Relaxed structures: Al2TeSe

In Al2TeSe, a fraction x of the Al atoms was replaced by Ga. Every composition used one cell of 16 atoms with 8 of these sites, and the atoms and the lattice relaxed.

Al2TeSe (R3m), relaxed in PBE+D3(BJ) (GPAW):
{"group": "R3m", "cell": {"a": 3.899, "c": 24.891}, "sites": [["Al", "3a", 0, 0, 0.89], ["Al", "3a", 0, 0, 0.9925], ["Se", "3a", 0, 0, 0.1792], ["Te", "3a", 0, 0, 0.3807]]}

AlGaTeSe (Pm), relaxed in PBE+D3(BJ) (GPAW):
{"group": "Pm", "cell": {"a": 6.797, "b": 3.92, "c": 8.484, "beta": 105.5}, "sites": [["Al", "1a", 0.8892, 0, 0.6595], ["Al", "1b", 0.4998, 0.5, 0.9889], ["Ga", "1a", 0.9849, 0, 0.9644], ["Ga", "1b", 0.3908, 0.5, 0.6836], ["Se", "1a", 0.1796, 0, 0.5366], ["Se", "1b", 0.6784, 0.5, 0.5373], ["Te", "1a", 0.3751, 0, 0.1418], ["Te", "1b", 0.8867, 0.5, 0.1416]]}
